Sn2Ge2SeSTe2 (Pc)

This crystal was built from SnGeSeTe (Cm; itself made from GeTe by substitution) by making a 2 + 2 superlattice of Se and S (11-20) planes.

Method
HSE06: hybrid DFT (VASP), gave the structure
r2SCAN: meta-GGA DFT (VASP), relaxed for itself
MACE-MPA-0: machine-learned potential, relaxed for itself

Computing times, on virtual CPUs of a shared Intel Xeon server
Method | k-points | One run
HSE06 (VASP) | 2×2×2 | not given
r2SCAN (VASP) | 4×4×3 | not given
TASK (GPAW) | 4×4×3 | 17 min on 8 CPUs
MACE-MPA-0 | n/a | under 1 s on 1 CPU
One run is the wall time to compute the 16-atom cell from scratch, at fixed geometry with those k-points, plus any analysis of its bands, orbitals and charges, which differs between methods. Semilocal runs correct the energies, forces and stresses of HSE06 (VASP) for a coarse k-mesh, and a single run's time leaves them out.

Spin-orbit coupling is left out of the properties listed below, though the crystal holds Te. The formation energy's elemental references include the S8 molecule. The HSE06 k-mesh is coarse, which can put its gap about 0.05 eV off.

Structure
The crystal is monoclinic (Pc). Its primitive cell in POSCAR format:
Sn2Ge2SeSTe2
1.0
2.3616 -6.8089 0
-7.646 -0.1066 0
0 0 -8.3315
Ge S Se Sn Te
4 2 2 4 4
Direct
0.5075 0.0032 0.7625
0.509 0.0016 0.2585
0.009 0.0016 0.0125
0.0075 0.0032 0.5085
0.7453 0.7228 0.7584
0.2453 0.7228 0.5126
0.7542 0.7373 0.2624
0.2542 0.7373 0.0086
0.0148 0.5408 0.7534
0.0255 0.5383 0.268
0.5255 0.5383 0.003
0.5148 0.5408 0.5176
0.2436 0.2081 0.7614
0.242 0.2059 0.2599
0.742 0.2059 0.0111
0.7436 0.2081 0.5096

Properties
Method | Band gap (eV) | Formation energy (eV/atom) | Volume per atom (Å³) | Bulk modulus (GPa)
HSE06 | 0.70 | −0.200 | 27.24 | n/a
r2SCAN | 0.58 | −0.209 | 27.63 | n/a
MACE-MPA-0 | n/a | −0.258 | 28.03 | 31

In HSE06 the gap is nearly direct in this ordered cell. PBEsol in the program VASP disagrees on the band gap, giving 0.19 eV.

Stability
At 0 K, MACE-MPA-0 finds no imaginary vibration at the zone centre.